Relaxed structures: Mg14MoGa

One point defect at a time was put into Mg14MoGa: Mg vacancy (site 4 of 7); H interstitial. The perfect cell has 32 atoms. Its lattice was held, and the atoms relaxed.

Mg14MoGa (Amm2), relaxed in PBEsol:
{"group": "Amm2", "cell": {"a": 10.067, "b": 6.112, "c": 10.757}, "sites": [["Ga", "2b", 0.5, 0, 0.3302], ["Mg", "2a", 0, 0, 0.3335], ["Mg", "2a", 0, 0, 0.8328], ["Mg", "4c", 0.2489, 0, 0.168], ["Mg", "4c", 0.2578, 0, 0.6724], ["Mg", "4d", 0, 0.2485, 0.5808], ["Mg", "4e", 0.5, 0.2498, 0.5866], ["Mg", "8f", 0.266, 0.2457, 0.9138], ["Mo", "2b", 0.5, 0, 0.8325]]}

A neutral Mg vacancy (site 4 of 7) in Mg14MoGa (Amm2), 32-atom cell, relaxed in PBEsol:
31
Lattice="0 -6.1119 0 10.0674 0 0 0 0 10.7572" pbc="T T T"
Mg 2.64 -4.597 0.935
Mg 7.427 -4.597 0.935
Mg 2.698 -1.492 0.943
Mg 7.369 -1.492 0.943
Mo 5.034 -6.015 1.812
Mg 0 -3.062 1.776
Ga 5.034 -3.113 1.814
Mg 0 -0.039 1.8
Mg 2.601 -6.109 3.527
Mg 7.467 -6.109 3.527
Mg 2.42 -3.024 3.621
Mg 7.647 -3.024 3.621
Mg 5.034 -1.525 4.41
Mg 0 -4.726 4.494
Mg 5.034 -4.564 4.463
Mg 2.638 -4.565 6.301
Mg 7.429 -4.565 6.301
Mg 2.732 -1.549 6.327
Mg 7.335 -1.549 6.327
Mg 0 -3.06 7.068
Mg 0 -0.055 7.132
Ga 5.034 -5.994 7.224
Mo 5.034 -3.144 7.193
Mg 2.583 -3.051 8.902
Mg 7.484 -3.051 8.902
Mg 2.499 -6.102 8.959
Mg 7.568 -6.102 8.959
Mg 5.034 -1.52 9.804
Mg 0 -4.582 9.857
Mg 5.034 -4.568 9.862
Mg 0 -1.55 9.865

A neutral H interstitial in Mg14MoGa (Amm2), 32-atom cell, relaxed in PBEsol:
33
Lattice="0 -6.1119 0 10.0674 0 0 0 0 10.7572" pbc="T T T"
Mg 2.653 -4.611 0.976
Mg 7.358 -4.613 0.965
Mg 2.653 -1.501 0.976
Mg 7.358 -1.499 0.965
Mg 10.054 -3.056 1.831
Ga 5.015 -3.056 1.89
Mo 5.001 0 1.856
Mg 10.028 0 1.852
Mg 2.462 -3.056 3.622
Mg 7.573 -3.056 3.573
Mg 2.551 0 3.568
Mg 7.435 0 3.582
Mg 4.986 -4.606 4.48
Mg 4.986 -1.506 4.48
Mg 10.033 -4.593 4.561
Mg 10.033 -1.519 4.561
H 6.001 -3.056 5.688
Mg 2.643 -4.561 6.357
Mg 7.385 -4.582 6.368
Mg 2.643 -1.551 6.357
Mg 7.385 -1.53 6.368
Mo 5.022 -3.056 7.164
Mg 10.039 -3.056 7.231
Mg 10.048 0 7.228
Ga 5.003 0 7.256
Mg 2.537 -3.056 8.963
Mg 7.443 -3.056 8.952
Mg 2.468 0 9.008
Mg 7.535 0 9.011
Mg 4.996 -4.586 9.866
Mg 10.03 -4.575 9.938
Mg 4.996 -1.526 9.866
Mg 10.03 -1.536 9.938
